Relaxed structures: CdHgZn2Te4

Biaxial strain was applied to CdHgZn2Te4 in the (001) plane. Positive strain is tensile. Indices refer to the conventional cell of the ordered crystal (Cm). The atoms and the rest of the lattice relaxed, so that the only stress is the imposed one.

CdHgZn2Te4 (Cm), relaxed in r2SCAN (VASP):
{"group": "Cm", "cell": {"a": 14.936, "b": 4.476, "c": 7.746, "beta": 99.97}, "sites": [["Cd", "2a", 0.4978, 0, 0.5], ["Hg", "2a", 0.4965, 0.5, 0.9994], ["Te", "2a", 0.0713, 0, 0.6901], ["Te", "2a", 0.0714, 0.5, 0.1914], ["Te", "2a", 0.3051, 0.5, 0.9346], ["Te", "2a", 0.3058, 0, 0.4348], ["Zn", "2a", 0.251, 0.5, 0.25], ["Zn", "2a", 0.251, 0, 0.7497]]}

CdHgZn2Te4 (Cm), relaxed in PBEsol (Quantum ESPRESSO):
{"group": "Cm", "cell": {"a": 14.804, "b": 4.443, "c": 7.683, "beta": 100.02}, "sites": [["Cd", "2a", 0.4977, 0, 0.4997], ["Hg", "2a", 0.4966, 0.5, 0.999], ["Te", "2a", 0.0711, 0, 0.6895], ["Te", "2a", 0.0714, 0.5, 0.1915], ["Te", "2a", 0.3048, 0.5, 0.9348], ["Te", "2a", 0.3057, 0, 0.435], ["Zn", "2a", 0.2514, 0, 0.7498], ["Zn", "2a", 0.2514, 0.5, 0.2507]]}

CdHgZn2Te4 (Cm), -1% biaxial strain in the (001) plane, relaxed in r2SCAN (VASP):
{"group": "Cm", "cell": {"a": 14.786, "b": 4.432, "c": 7.813, "beta": 99.3}, "sites": [["Cd", "2a", 0.0019, 0.5, 0.5007], ["Hg", "2a", 0.0032, 0, 0.0014], ["Te", "2a", 0.1946, 0.5, 0.5649], ["Te", "2a", 0.1954, 0, 0.065], ["Te", "2a", 0.4289, 0, 0.8083], ["Te", "2a", 0.4289, 0.5, 0.3096], ["Zn", "2a", 0.2486, 0.5, 0.2502], ["Zn", "2a", 0.2487, 0, 0.75]]}

CdHgZn2Te4 (Cm), -1% biaxial strain in the (001) plane, relaxed in PBEsol (Quantum ESPRESSO):
{"group": "Cm", "cell": {"a": 14.656, "b": 4.399, "c": 7.752, "beta": 99.36}, "sites": [["Cd", "2a", 0.002, 0.5, 0.501], ["Hg", "2a", 0.0031, 0, 0.0018], ["Te", "2a", 0.1947, 0.5, 0.5646], ["Te", "2a", 0.1957, 0, 0.0648], ["Te", "2a", 0.429, 0, 0.8082], ["Te", "2a", 0.4291, 0.5, 0.3101], ["Zn", "2a", 0.2482, 0.5, 0.2502], ["Zn", "2a", 0.2482, 0, 0.7493]]}

CdHgZn2Te4 (Cm), -0.5% biaxial strain in the (001) plane, relaxed in r2SCAN (VASP):
{"group": "Cm", "cell": {"a": 14.86, "b": 4.454, "c": 7.779, "beta": 99.64}, "sites": [["Cd", "2a", 0.002, 0.5, 0.5], ["Hg", "2a", 0.0034, 0, 0.0006], ["Te", "2a", 0.1944, 0.5, 0.5653], ["Te", "2a", 0.1952, 0, 0.0655], ["Te", "2a", 0.4287, 0, 0.8081], ["Te", "2a", 0.4288, 0.5, 0.3095], ["Zn", "2a", 0.2487, 0.5, 0.2507], ["Zn", "2a", 0.2488, 0, 0.7502]]}

CdHgZn2Te4 (Cm), -0.5% biaxial strain in the (001) plane, relaxed in PBEsol (Quantum ESPRESSO):
{"group": "Cm", "cell": {"a": 14.73, "b": 4.421, "c": 7.717, "beta": 99.68}, "sites": [["Cd", "2a", 0.0022, 0.5, 0.5007], ["Hg", "2a", 0.0033, 0, 0.0014], ["Te", "2a", 0.1945, 0.5, 0.5648], ["Te", "2a", 0.1955, 0, 0.065], ["Te", "2a", 0.4288, 0, 0.8084], ["Te", "2a", 0.429, 0.5, 0.3103], ["Zn", "2a", 0.2484, 0.5, 0.2502], ["Zn", "2a", 0.2484, 0, 0.7492]]}

CdHgZn2Te4 (Cm), +0.5% biaxial strain in the (001) plane, relaxed in r2SCAN (VASP):
{"group": "Cm", "cell": {"a": 15.01, "b": 4.499, "c": 7.714, "beta": 100.31}, "sites": [["Cd", "2a", 0.4978, 0, 0.5], ["Hg", "2a", 0.4964, 0.5, 0.9996], ["Te", "2a", 0.0714, 0, 0.6897], ["Te", "2a", 0.0716, 0.5, 0.1911], ["Te", "2a", 0.3052, 0.5, 0.9347], ["Te", "2a", 0.306, 0, 0.4349], ["Zn", "2a", 0.2508, 0, 0.7498], ["Zn", "2a", 0.2508, 0.5, 0.2503]]}

CdHgZn2Te4 (Cm), +0.5% biaxial strain in the (001) plane, relaxed in PBEsol (Quantum ESPRESSO):
{"group": "Cm", "cell": {"a": 14.878, "b": 4.465, "c": 7.65, "beta": 100.35}, "sites": [["Cd", "2a", 0.4975, 0, 0.5], ["Hg", "2a", 0.4964, 0.5, 0.9995], ["Te", "2a", 0.0713, 0, 0.6893], ["Te", "2a", 0.0715, 0.5, 0.1914], ["Te", "2a", 0.305, 0.5, 0.9346], ["Te", "2a", 0.3059, 0, 0.4348], ["Zn", "2a", 0.2511, 0, 0.7499], ["Zn", "2a", 0.2512, 0.5, 0.2506]]}

CdHgZn2Te4 (Cm), +1% biaxial strain in the (001) plane, relaxed in r2SCAN (VASP):
{"group": "Cm", "cell": {"a": 15.084, "b": 4.521, "c": 7.681, "beta": 100.65}, "sites": [["Cd", "2a", 0.4976, 0, 0.5003], ["Hg", "2a", 0.4963, 0.5, 0.9999], ["Te", "2a", 0.0716, 0, 0.6894], ["Te", "2a", 0.0717, 0.5, 0.1909], ["Te", "2a", 0.3054, 0.5, 0.9345], ["Te", "2a", 0.3062, 0, 0.4348], ["Zn", "2a", 0.2506, 0, 0.7498], ["Zn", "2a", 0.2506, 0.5, 0.2504]]}

CdHgZn2Te4 (Cm), +1% biaxial strain in the (001) plane, relaxed in PBEsol (Quantum ESPRESSO):
{"group": "Cm", "cell": {"a": 14.952, "b": 4.488, "c": 7.617, "beta": 100.7}, "sites": [["Cd", "2a", 0.4973, 0, 0.5003], ["Hg", "2a", 0.4963, 0.5, 0.9999], ["Te", "2a", 0.0714, 0, 0.6891], ["Te", "2a", 0.0716, 0.5, 0.1913], ["Te", "2a", 0.3053, 0.5, 0.9343], ["Te", "2a", 0.3061, 0, 0.4346], ["Zn", "2a", 0.2509, 0, 0.7499], ["Zn", "2a", 0.2511, 0.5, 0.2505]]}

CdHgZn2Te4 (Cm), +1% biaxial strain in the (001) plane, other dimensions held, relaxed in r2SCAN (VASP):
{"group": "Cm", "cell": {"a": 15.084, "b": 4.521, "c": 7.748, "beta": 100.08}, "sites": [["Cd", "2a", 0.4979, 0, 0.5005], ["Hg", "2a", 0.4966, 0.5, 0], ["Te", "2a", 0.0714, 0, 0.6897], ["Te", "2a", 0.0715, 0.5, 0.1909], ["Te", "2a", 0.3055, 0.5, 0.9345], ["Te", "2a", 0.3061, 0, 0.4347], ["Zn", "2a", 0.2505, 0.5, 0.25], ["Zn", "2a", 0.2505, 0, 0.7496]]}

CdHgZn2Te4 (Cm), +1% biaxial strain in the (001) plane, other dimensions held, relaxed in PBEsol (Quantum ESPRESSO):
{"group": "Cm", "cell": {"a": 14.952, "b": 4.488, "c": 7.686, "beta": 100.11}, "sites": [["Cd", "2a", 0.4977, 0, 0.5004], ["Hg", "2a", 0.4966, 0.5, 0.9998], ["Te", "2a", 0.0712, 0, 0.6892], ["Te", "2a", 0.0714, 0.5, 0.1911], ["Te", "2a", 0.3052, 0.5, 0.9345], ["Te", "2a", 0.3061, 0, 0.4346], ["Zn", "2a", 0.2509, 0, 0.7498], ["Zn", "2a", 0.251, 0.5, 0.2506]]}
